Relaxed structures: Ni2GaAs

Shear strain was applied to Ni2GaAs between [010] and [001]. The strain is the decrease of the right angle between them, in hundredths of a radian. Indices refer to the conventional cell of the ordered crystal (Pmc21). Only the atoms relaxed in the strained cells.

Ni2GaAs (Pmc21), +1.5% shear strain between [010] and [001], relaxed in PBE (VASP):
{"group": "Pm", "cell": {"a": 5.357, "b": 3.567, "c": 5.794, "beta": 90.86}, "sites": [["As", "1a", 0.1896, 0, 0.6673], ["As", "1a", 0.6906, 0, 0.3327], ["Ga", "1b", 0.3075, 0.5, 0.1502], ["Ga", "1b", 0.8081, 0.5, 0.8493], ["Ni", "1a", 0.0093, 0, 0.0614], ["Ni", "1a", 0.5101, 0, 0.9403], ["Ni", "1b", 0.4919, 0.5, 0.5557], ["Ni", "1b", 0.9929, 0.5, 0.443]]}

Ni2GaAs (Pmc21), +3% shear strain between [010] and [001], relaxed in PBE (VASP):
{"group": "Pm", "cell": {"a": 5.357, "b": 3.567, "c": 5.794, "beta": 91.72}, "sites": [["As", "1a", 0.1891, 0, 0.6671], ["As", "1a", 0.6909, 0, 0.3329], ["Ga", "1b", 0.3073, 0.5, 0.1497], ["Ga", "1b", 0.8086, 0.5, 0.8493], ["Ni", "1a", 0.0089, 0, 0.0625], ["Ni", "1a", 0.5106, 0, 0.941], ["Ni", "1b", 0.4913, 0.5, 0.5551], ["Ni", "1b", 0.9934, 0.5, 0.4424]]}

Ni2GaAs (Pmc21), +4.5% shear strain between [010] and [001], relaxed in PBE (VASP):
{"group": "Pm", "cell": {"a": 5.358, "b": 3.567, "c": 5.795, "beta": 92.58}, "sites": [["As", "1a", 0.1885, 0, 0.6668], ["As", "1a", 0.6912, 0, 0.3331], ["Ga", "1b", 0.3072, 0.5, 0.149], ["Ga", "1b", 0.8091, 0.5, 0.8494], ["Ni", "1a", 0.0085, 0, 0.0639], ["Ni", "1a", 0.511, 0, 0.9415], ["Ni", "1b", 0.4907, 0.5, 0.5545], ["Ni", "1b", 0.9938, 0.5, 0.4417]]}
